As2SiO5 (Cmc21)

As2SiO5 was modelled from Bi2SiO5 (Cmc21) by replacing Bi by As.

How was it computed?
PBE: plane-wave DFT (VASP), gave the structure
HSE06@PBE: hybrid DFT (GPAW), at the PBE geometry
SevenNet-l3i5: machine-learned potential, relaxed for itself

Computing times, on virtual CPUs of a shared server
Method | k-points | One run
PBE (VASP) | 5×5×5 | not given
mBJ (VASP) | 5×5×5 | not given
HSE06@PBE (GPAW) | 3×3×3 | 6.5 min on 4 CPUs
SevenNet-l3i5 | n/a | 1.2 s on 1 CPU
One run is the wall time to compute the 16-atom cell from scratch, at fixed geometry with those k-points, plus any analysis of its bands, orbitals and charges, which differs between methods.

Where are the atoms?
The crystal is orthorhombic (Cmc21). Its primitive cell in extended XYZ format, in Å:
16
Lattice="0 7.1675 -2.6998 0 7.1675 2.6998 5.8129 0 0" pbc="T T T"
O 0.013 3.698 -0.079
O 2.919 10.637 0.079
O 2.919 3.698 0.079
O 0.013 10.637 -0.079
O 5.09 5.773 -1.677
O 2.183 8.562 1.677
O 0.67 7.168 0.056
O 3.576 7.168 -0.056
O 5.09 8.562 -1.677
O 2.183 5.773 1.677
Si 5.054 7.168 -0.812
Si 2.147 7.168 0.812
As 0.749 4.602 -1.541
As 3.656 9.733 1.541
As 3.656 4.602 1.541
As 0.749 9.733 -1.541

What does the calculation predict?
Property | Method and value
Band gap (eV) | PBE gives 3.07, HSE06@PBE gives 4.27
Formation energy (eV/atom) | PBE gives −1.703, SevenNet-l3i5 gives −1.696
Volume per atom (Å³) | PBE gives 14.06, SevenNet-l3i5 gives 14.18
Bulk modulus (GPa) | SevenNet-l3i5 gives 56
Harmonic-mean electron mass (m_e) | PBE gives 0.635
Harmonic-mean hole mass (m_e) | PBE gives 2.57

In PBE the gap is indirect; the valence edge is mainly O p and As s. Local-orbital LDA in the program SIESTA disagrees on the volume per atom, giving 11.96 Å³.

What is known of its stability?
At 0 K, SevenNet-l3i5 finds no imaginary vibration in a supercell of 32 atoms.